Computed properties of Ni3Cu2Ge (Cmmm)

The starting structure is a calculated one from the Alexandria database (agm005855129).

How was it computed?
PBEsol: plane-wave DFT, gave the structure
HSE06: hybrid DFT, relaxed for itself
MACE-MPA-0: machine-learned potential, relaxed for itself
r2SCAN: meta-GGA DFT, relaxed for itself

Computing times, on virtual CPUs of a shared Intel Xeon server
Method | k-points | One run
PBEsol | 11×11×11 | 1.9 min on 1 CPU
r2SCAN | 11×11×11 | 61 s on 1 CPU
HSEsol | 9×9×9 | 51 s on 8 CPUs
HSE06 | 9×9×9 | 53 s on 8 CPUs
MACE-MPA-0 | n/a | under 1 s on 1 CPU
One run is the wall time to compute the 6-atom cell from scratch, at fixed geometry with those k-points, plus any analysis of its bands, orbitals and charges, which differs between methods.

The properties listed below are for a state with no moment on Ni. HSE06 tends to make a metal's bands too wide and its moments too large, so a GGA is often nearer to measurement. The density of states is a broadened average over interpolated bands, and can be 20% or more from the value at the Fermi level itself.

What does the calculation predict?
Property | PBEsol | HSE06 | MACE-MPA-0 | r2SCAN
Formation energy (eV/atom) | −0.171 | −0.111 | −0.134 | −0.106
Volume per atom (Å³) | 11.11 | 11.37 | 11.63 | 11.20
Bulk modulus (GPa) | 198 | 171 | 164 | 193
Density of states at E_F (states/eV per atom) | 0.41 | 0.26 | n/a | 0.39
Shear modulus (GPa) | 76 | 68 | 65 | 74
Debye temperature from elasticity (K) | 427 | 404 | 397 | 422
Highest phonon at Γ (cm⁻¹) | 281 | 268 | 243 | 277

It has no band gap in PBEsol, and the states at the Fermi level are mainly Ni d. It has none in HSEsol or HSE06 either.

What is known of its stability?
At 0 K, PBEsol finds no imaginary vibration at the zone centre.

Where are the atoms?
The crystal is orthorhombic (Cmmm). Its primitive cell in POSCAR format:
Ni3Cu2Ge
1.0
1.8373 -5.4142 0
1.8373 5.4142 0
0 0 3.35
Ni Cu Ge
3 2 1
Direct
0 0 0
0.6633 0.3367 0
0.3367 0.6633 0
0.8291 0.1709 0.5
0.1709 0.8291 0.5
0.5 0.5 0.5